Computed properties of HfAu4 (I4/mmm)

HfAu4 was derived from NbAu4 (I4/mmm) by replacing Nb by Hf.

We optimised the atoms and lattice with plane-wave r2SCAN in our DFT code, keeping the symmetry. For comparison we relaxed it with the hybrid HSE06 (our DFT code), PBEsol (VASP) and r2SCAN+D3(BJ)+SOC (our DFT code).

Computing times, on virtual CPUs of a shared AMD EPYC server
Method | k-points | One run
r2SCAN (our DFT code) | 12×12×12 | 89 s on 1 CPU
r2SCAN (VASP) | 12×12×12 | not given
PBEsol (VASP) | 12×12×12 | not given
rMS-RPBEl (VASP) | 12×12×12 | not given
r2SCAN+D3(BJ)+SOC (our DFT code) | 12×12×12 | 2.1 min on 2 CPUs
HSE06 (our DFT code) | 10×10×10 | 54 s on 12 CPUs
One run is the wall time to compute the 5-atom cell from scratch, at fixed geometry with those k-points, plus any analysis of its bands, orbitals and charges, which differs between methods.

The cell's proportions changed by 80% as it relaxed. HSE06 tends to make a metal's bands too wide and its moments too large, so a GGA is often nearer to measurement. The density of states is a broadened average over interpolated bands, and can be 20% or more from the value at the Fermi level itself.

data_HfAu4
_symmetry_space_group_name_H-M 'I4/mmm'
_symmetry_Int_Tables_number 139
_cell_length_a 3.56
_cell_length_b 3.56
_cell_length_c 14.336
_cell_angle_alpha 90
_cell_angle_beta 90
_cell_angle_gamma 90
loop_
_atom_site_label
_atom_site_fract_x
_atom_site_fract_y
_atom_site_fract_z
Hf1 0 0 0
Au1 0 0 0.1985
Au2 0 0 0.4005

At 0 K, the machine-learned potential SevenNet-l3i5 finds no imaginary vibration in a supercell of 20 atoms.

Formation energy (eV/atom): r2SCAN gives −0.362, HSE06 gives −0.337, PBEsol gives −0.378, r2SCAN+D3(BJ)+SOC gives −0.383
Volume per atom (Å³): r2SCAN gives 18.16, HSE06 gives 18.20, PBEsol gives 17.65, r2SCAN+D3(BJ)+SOC gives 17.74
Density of states at E_F (states/eV per atom): r2SCAN gives 0.35, HSE06 gives 0.28, PBEsol gives 0.39, r2SCAN+D3(BJ)+SOC gives 0.32

It has no band gap in r2SCAN. It has none in HSE06 either.